Relaxed structures: Nb5C2N3

Biaxial strain was applied to Nb5C2N3 in the (001) plane. Positive strain is tensile. Indices refer to the conventional cell of the ordered crystal (Immm). On the cubic axes of the simpler crystal in which C and N aren't told apart, (001) is of the type {110}. The atoms and the rest of the lattice relaxed, so that the only stress is the imposed one.

Nb5C2N3 (Immm), -2.4% biaxial strain in the (001) plane, relaxed in PBE (VASP):
{"group": "Immm", "cell": {"a": 3.064, "b": 4.32, "c": 16.226}, "sites": [["C", "4i", 0, 0, 0.0971], ["N", "2c", 0, 0, 0.5], ["N", "4i", 0, 0, 0.2958], ["Nb", "2b", 0, 0.5, 0.5], ["Nb", "4j", 0, 0.5, 0.1037], ["Nb", "4j", 0, 0.5, 0.3085]]}

Nb5C2N3 (Immm), -1.2% biaxial strain in the (001) plane, relaxed in PBE (VASP):
{"group": "Immm", "cell": {"a": 3.102, "b": 4.373, "c": 16.008}, "sites": [["C", "4i", 0, 0, 0.0978], ["N", "2c", 0, 0, 0.5], ["N", "4i", 0, 0, 0.2968], ["Nb", "2b", 0, 0.5, 0.5], ["Nb", "4j", 0, 0.5, 0.1029], ["Nb", "4j", 0, 0.5, 0.3075]]}

Nb5C2N3 (Immm), +1.2% biaxial strain in the (001) plane, relaxed in PBE (VASP):
{"group": "Immm", "cell": {"a": 3.177, "b": 4.48, "c": 15.674}, "sites": [["C", "4i", 0, 0, 0.0988], ["N", "2c", 0, 0, 0.5], ["N", "4i", 0, 0, 0.2984], ["Nb", "2b", 0, 0.5, 0.5], ["Nb", "4j", 0, 0.5, 0.1018], ["Nb", "4j", 0, 0.5, 0.3062]]}

Nb5C2N3 (Immm), +2.4% biaxial strain in the (001) plane, relaxed in PBE (VASP):
{"group": "Immm", "cell": {"a": 3.215, "b": 4.533, "c": 15.533}, "sites": [["C", "4i", 0, 0, 0.0993], ["N", "2c", 0, 0, 0.5], ["N", "4i", 0, 0, 0.2991], ["Nb", "2b", 0, 0.5, 0.5], ["Nb", "4j", 0, 0.5, 0.1014], ["Nb", "4j", 0, 0.5, 0.3055]]}

Nb5C2N3 (Immm), +2.4% biaxial strain in the (001) plane, other dimensions held, relaxed in PBE (VASP):
{"group": "Immm", "cell": {"a": 3.215, "b": 4.533, "c": 15.834}, "sites": [["C", "4i", 0, 0, 0.0988], ["N", "2c", 0, 0, 0.5], ["N", "4i", 0, 0, 0.2986], ["Nb", "2b", 0, 0.5, 0.5], ["Nb", "4j", 0, 0.5, 0.1018], ["Nb", "4j", 0, 0.5, 0.307]]}
